Relaxed structures: SiGe

In SiGe, one Ge atom in 24 (site 6 of 6) was replaced by P, As or Sb. All runs used one cell of 48 atoms, in which the atoms and the lattice relaxed.

P substituting for Ge (site 6 of 6) in SiGe (P1), 1 in 24, relaxed in r2SCAN:
48
Lattice="7.9046 -1.929 6.4033 -2.2433 7.805 6.4119 -2.2873 -7.815 6.4086" pbc="T T T"
Si 2.265 -0.003 3.187
Ge 1.096 -1.95 3.974
Ge 1.126 1.956 3.956
Si 4.52 -3.884 6.44
Ge 1.145 -1.93 6.425
Si 7.86 -1.932 6.429
Si 4.53 0.015 6.434
Ge 1.167 1.956 6.402
Ge -0.053 -3.889 7.216
Si 3.415 -1.929 7.194
Ge -0.05 0.031 7.246
Si 3.431 1.969 7.193
Ge -0.039 3.884 7.247
Ge 3.378 -5.864 9.568
Si -0.003 -3.911 9.598
Si 6.757 -3.873 9.563
Ge 3.359 -1.932 9.583
Si -0.034 0.04 9.631
Si 6.781 0.019 9.565
Si -3.342 1.937 9.588
Ge 3.404 1.963 9.583
Si -0.023 3.867 9.631
Ge 2.205 -7.804 10.436
Ge 5.682 -5.837 10.418
Ge 2.229 -3.903 10.435
Ge -1.154 -1.949 10.385
Ge 5.658 -1.919 10.416
P -1.139 1.956 10.366
Ge 5.691 1.971 10.419
Ge 2.234 3.9 10.449
Ge 2.218 0.037 10.461
Si 5.583 -5.842 12.835
Si 2.256 -3.9 12.843
Ge -1.116 -1.975 12.837
Si 5.601 -1.939 12.833
Ge -1.105 1.947 12.809
Si 5.612 1.972 12.834
Si 2.278 0.002 12.87
Si 4.477 -7.792 13.614
Si 4.49 -3.886 13.615
Si 1.157 -1.948 13.604
Ge -2.31 -0.016 13.627
Si 4.529 0.018 13.623
Si 1.182 1.964 13.587
Si 4.511 3.922 13.617
Si 4.509 -3.898 15.974
Ge 1.119 -1.948 15.992
Ge 3.426 -1.947 16.838

P substituting for Ge (site 6 of 6) in SiGe (P1), 1 in 24, relaxed in PBE:
48
Lattice="7.9923 -1.9644 6.4654 -2.2779 7.901 6.4718 -2.2982 -7.9047 6.4692" pbc="T T T"
Si 2.288 -0.005 3.22
Ge 1.107 -1.976 4.003
Ge 1.133 1.977 3.984
Si 4.576 -3.937 6.507
Ge 1.164 -1.951 6.488
Si 7.944 -1.966 6.497
Si 4.581 0.008 6.502
Ge 1.18 1.977 6.461
Ge -0.048 -3.934 7.286
Si 3.463 -1.961 7.261
Ge -0.05 0.032 7.321
Si 3.472 1.982 7.257
Ge -0.046 3.926 7.319
Si 6.834 -3.929 9.647
Si 6.853 0.009 9.65
Ge 3.423 -5.939 9.656
Si 0.004 -3.955 9.69
Ge 3.397 -1.959 9.672
Si -0.036 0.049 9.73
Si -3.376 1.968 9.674
Ge 3.438 1.981 9.67
Si -0.033 3.911 9.726
Ge 2.24 -7.901 10.537
Ge 5.757 -5.916 10.516
Ge 2.258 -3.954 10.536
Ge -1.165 -1.971 10.474
Ge 5.725 -1.952 10.515
P -1.154 1.979 10.461
Ge 5.754 1.984 10.517
Ge 2.25 3.939 10.549
Ge 2.243 0.033 10.562
Ge -1.115 1.975 12.931
Si 5.649 -5.919 12.963
Si 2.29 -3.951 12.972
Ge -1.119 -1.998 12.96
Si 5.662 -1.97 12.961
Si 2.308 -0.002 13
Si 5.666 1.988 12.962
Si 4.536 -7.893 13.743
Si 4.544 -3.941 13.743
Si 1.182 -1.978 13.732
Si 1.201 1.98 13.711
Si 4.553 3.96 13.744
Ge -2.331 -0.016 13.758
Si 4.578 0.008 13.753
Si 4.564 -3.951 16.119
Ge 1.135 -1.971 16.142
Ge 3.473 -1.978 16.997

As substituting for Ge (site 6 of 6) in SiGe (P1), 1 in 24, relaxed in r2SCAN:
48
Lattice="7.9235 -1.932 6.417 -2.2451 7.819 6.4216 -2.291 -7.8304 6.4193" pbc="T T T"
Si 2.267 0 3.206
Ge 1.103 -1.944 3.978
Ge 1.129 1.96 3.967
Ge 1.154 -1.945 6.429
Si 7.882 -1.934 6.444
Si 4.543 0.014 6.449
Ge 1.173 1.958 6.414
Ge 1.142 -5.868 6.487
Si 4.532 -3.892 6.452
Ge -0.056 -3.888 7.249
Si 3.427 -1.934 7.207
Ge -0.042 0.019 7.239
Si 3.442 1.972 7.204
Ge -0.03 3.902 7.24
Ge 3.384 -5.868 9.598
Si -0.008 -3.918 9.628
Si 6.779 -3.885 9.581
Ge 3.383 -1.944 9.599
Si 0.006 -0.026 9.616
Si 6.799 0.019 9.586
Ge 3.413 1.966 9.596
Si 0.019 3.936 9.617
Ge 5.683 -5.838 10.443
Ge -1.158 -1.963 10.399
Ge 5.68 -1.928 10.435
As -1.138 1.958 10.393
Ge 5.704 1.975 10.436
Ge 2.212 -7.817 10.458
Ge 2.229 -3.905 10.457
Ge 2.24 0.024 10.468
Ge 2.255 3.914 10.466
Si 5.603 -5.854 12.864
Si 2.265 -3.908 12.868
Ge -1.111 -1.969 12.851
Si 5.618 -1.945 12.855
Si 2.279 0.001 12.881
Si 5.629 1.976 12.855
Si 4.49 -7.807 13.642
Si 4.503 -3.894 13.64
Si 1.163 -1.951 13.627
Si 4.529 0.017 13.63
Si 1.197 1.967 13.626
Si 4.526 3.93 13.64
Ge -2.314 -0.024 13.669
Si 4.52 -3.904 16.002
Ge 1.125 -1.95 16.019
Si 4.503 0.01 15.993
Ge 3.424 -1.955 16.867

As substituting for Ge (site 6 of 6) in SiGe (P1), 1 in 24, relaxed in PBE:
48
Lattice="8.0131 -1.9698 6.4811 -2.2813 7.9189 6.483 -2.2991 -7.9215 6.48" pbc="T T T"
Si 2.291 0 3.241
Ge 1.116 -1.969 4.008
Ge 1.136 1.983 3.996
Si 4.59 -3.947 6.521
Ge 1.176 -1.967 6.492
Si 7.967 -1.969 6.513
Si 4.595 0.006 6.518
Ge 1.186 1.982 6.476
Ge 1.17 -5.939 6.553
Ge -0.048 -3.935 7.321
Si 3.476 -1.967 7.276
Ge -0.041 0.019 7.313
Si 3.484 1.986 7.271
Ge -0.036 3.947 7.314
Ge 3.432 -5.943 9.69
Si 0 -3.961 9.723
Si 6.86 -3.943 9.667
Ge 3.425 -1.974 9.691
Si 0.009 -0.022 9.714
Si 6.873 0.008 9.673
Ge 3.448 1.984 9.686
Si 0.013 3.987 9.714
Ge 5.76 -5.92 10.543
Ge -1.168 -1.985 10.49
Ge 5.752 -1.963 10.536
As -1.154 1.982 10.49
Ge 5.768 1.987 10.537
Ge 2.251 -7.917 10.56
Ge 2.261 -3.956 10.559
Ge 2.268 0.018 10.571
Ge 2.274 3.956 10.568
Si 5.672 -5.934 12.994
Si 2.302 -3.959 12.998
Ge -1.112 -1.991 12.974
Si 5.68 -1.977 12.987
Si 2.31 -0.003 13.011
Si 5.684 1.993 12.986
Si 4.554 -7.911 13.773
Si 4.56 -3.951 13.77
Si 1.191 -1.981 13.758
Ge -2.334 -0.023 13.803
Si 4.579 0.008 13.762
Si 1.216 1.985 13.756
Si 4.568 3.969 13.771
Si 4.578 -3.958 16.15
Si 4.553 0.005 16.144
Ge 1.144 -1.973 16.173
Ge 3.473 -1.986 17.028

Sb substituting for Ge (site 6 of 6) in SiGe (P1), 1 in 24, relaxed in r2SCAN:
48
Lattice="7.9482 -1.9352 6.4365 -2.252 7.8436 6.4445 -2.3011 -7.8535 6.4393" pbc="T T T"
Si 2.267 0.011 3.24
Ge 1.109 -1.932 3.99
Ge 1.128 1.969 3.985
Ge 1.168 -1.969 6.437
Ge 1.179 1.966 6.437
Si 4.546 -3.903 6.471
Si 7.904 -1.934 6.466
Si 4.56 0.015 6.472
Ge 1.143 -5.882 6.63
Si 3.444 -1.94 7.23
Ge -0.033 0 7.228
Si 3.456 1.981 7.224
Ge -0.019 3.935 7.231
Ge -0.069 -3.884 7.305
Ge 3.381 -5.87 9.648
Si 6.808 -3.903 9.608
Ge 3.419 -1.965 9.627
Si 0.068 -0.133 9.595
Si 6.82 0.021 9.618
Ge 3.422 1.973 9.62
Si 0.084 4.052 9.6
Si -0.025 -3.93 9.681
Ge -1.173 -1.983 10.431
Sb -1.141 1.965 10.438
Ge 2.214 -7.837 10.497
Ge 5.674 -5.837 10.485
Ge 2.222 -3.904 10.496
Ge 5.714 -1.941 10.468
Ge 2.274 0.003 10.486
Ge 5.719 1.984 10.467
Ge 2.286 3.939 10.499
Si 5.618 -5.871 12.913
Si 2.269 -3.915 12.91
Ge -1.11 -1.954 12.879
Si 5.631 -1.951 12.895
Si 2.271 0.005 12.901
Si 5.643 1.989 12.895
Si 4.52 0.021 13.647
Si 4.499 -7.828 13.691
Si 4.512 -3.904 13.683
Si 1.166 -1.952 13.67
Ge -2.334 -0.033 13.746
Si 1.211 1.977 13.698
Si 4.539 3.946 13.686
Si 4.526 -3.91 16.048
Si 4.392 0.018 16.002
Ge 1.123 -1.949 16.069
Ge 3.41 -1.966 16.921

Sb substituting for Ge (site 6 of 6) in SiGe (P1), 1 in 24, relaxed in PBE:
48
Lattice="8.0311 -1.9765 6.4994 -2.2928 7.9457 6.5093 -2.3096 -7.9473 6.5053" pbc="T T T"
Si 2.287 0.008 3.274
Ge 1.121 -1.96 4.023
Ge 1.133 1.99 4.017
Si 4.599 -3.961 6.542
Ge 1.184 -1.993 6.503
Si 7.981 -1.972 6.537
Si 4.605 0.006 6.541
Ge 1.187 1.989 6.502
Ge 1.166 -5.957 6.697
Si 3.488 -1.976 7.299
Ge -0.035 -0.001 7.305
Si 3.493 1.993 7.292
Ge -0.031 3.98 7.308
Ge -0.064 -3.933 7.383
Ge 3.424 -5.95 9.741
Si 6.881 -3.963 9.695
Ge 3.453 -1.997 9.72
Si 0.066 -0.133 9.695
Si 6.885 0.009 9.706
Ge 3.449 1.991 9.711
Si 0.07 4.103 9.699
Si -0.021 -3.977 9.78
Ge -1.185 -2.009 10.53
Sb -1.159 1.987 10.537
Ge 2.25 -7.942 10.603
Ge 5.745 -5.922 10.589
Ge 2.249 -3.96 10.602
Ge 5.777 -1.979 10.571
Ge 2.297 -0.004 10.593
Ge 5.774 1.995 10.571
Ge 2.298 3.98 10.604
Si 5.678 -5.954 13.049
Si 2.298 -3.969 13.045
Ge -1.119 -1.976 13.01
Si 5.683 -1.986 13.031
Si 2.293 -0.001 13.038
Si 5.687 2.003 13.03
Si 4.556 -7.937 13.827
Si 4.561 -3.965 13.819
Si 1.186 -1.985 13.805
Si 4.562 0.01 13.784
Si 1.223 1.993 13.832
Si 4.572 3.984 13.82
Ge -2.362 -0.033 13.889
Si 4.574 -3.967 16.202
Ge 1.133 -1.975 16.227
Si 4.434 0.012 16.158
Ge 3.448 -2 17.09
